Relaxed structures: Ba8Au2P

Films of Ba8Au2P with (100) faces were cut to different thicknesses. Each has the bulk's composition, and bare surfaces. Indices refer to the conventional cell of the ordered crystal (C2/m). The in-plane lattice was held at the bulk's, and all atoms relaxed.

Ba8Au2P (C2/m), relaxed in PBEsol:
{"group": "C2/m", "cell": {"a": 13.925, "b": 9.927, "c": 7.807, "beta": 108.01}, "sites": [["Au", "4i", 0.1879, 0.5, 0.462], ["Ba", "4i", 0.0709, 0.5, 0.7581], ["Ba", "4i", 0.1364, 0, 0.7577], ["Ba", "8j", 0.1485, 0.2065, 0.2489], ["P", "2a", 0, 0, 0]]}

The (100) surface of Ba8Au2P (C2/m), 6.6 Å film, relaxed in PBEsol:
11
Lattice="9.9267 0 0 0 7.8066 0 0 0 17.9755" pbc="T T F"
Ba 0 1.554 7.029
Ba 2.438 5.16 7.154
Ba 7.489 5.16 7.154
Ba 4.963 0.529 7.387
Au 0 4.234 8.974
P 4.963 5.654 8.988
Au 0 7.073 9.001
Ba 4.963 2.972 10.589
Ba 2.438 6.147 10.821
Ba 7.489 6.147 10.821
Ba 0 1.947 10.946

The (100) surface of Ba8Au2P (C2/m), 13.2 Å film, relaxed in PBEsol:
22
Lattice="9.9267 0 0 0 7.8066 0 0 0 24.5965" pbc="T T F"
Ba 0 0.619 6.941
Ba 4.963 0.515 7.028
Ba 2.546 4.64 7.11
Ba 7.381 4.64 7.11
P 4.963 5.802 8.612
Au 0 5.894 8.679
Ba 0 3.267 10.435
Ba 2.528 7.207 10.462
Ba 7.398 7.207 10.462
Ba 4.963 3.375 10.56
Au 0 0.663 12.254
Au 4.963 0.685 12.342
Ba 0 5.78 14.036
Ba 2.435 1.948 14.134
Ba 7.492 1.948 14.134
Ba 4.963 5.888 14.161
Au 4.963 3.261 15.918
P 0 3.353 15.984
Ba 2.417 4.515 17.487
Ba 7.509 4.515 17.487
Ba 0 0.834 17.569
Ba 4.963 0.73 17.655

The (100) surface of Ba8Au2P (C2/m), 19.9 Å film, relaxed in PBEsol:
33
Lattice="9.9267 0 0 0 7.8066 0 0 0 31.2176" pbc="T T F"
Ba 0 0.833 6.717
Ba 4.963 0.719 6.779
Ba 2.531 4.847 6.83
Ba 7.396 4.847 6.83
P 4.963 5.977 8.309
Au 0 6.102 8.425
Ba 0 3.487 10.181
Ba 2.571 7.389 10.208
Ba 7.356 7.389 10.208
Ba 4.963 3.584 10.323
Au 0 0.825 11.916
Au 4.963 0.923 12.164
Ba 2.293 2.15 13.814
Ba 7.633 2.15 13.814
Ba 0 5.978 13.793
Ba 4.963 6.128 13.899
P 0 3.501 15.609
Ba 4.963 0.874 17.318
Ba 0 1.024 17.424
Ba 2.293 4.852 17.404
Ba 7.633 4.852 17.404
Au 4.963 6.079 19.054
Au 0 6.177 19.301
Ba 4.963 3.418 20.895
Ba 0 3.515 21.036
Ba 2.571 7.42 21.01
Ba 7.356 7.42 21.01
Au 0 0.9 22.792
P 4.963 1.025 22.909
Ba 2.531 2.155 24.387
Ba 7.396 2.155 24.387
Ba 4.963 6.283 24.439
Ba 0 6.169 24.5
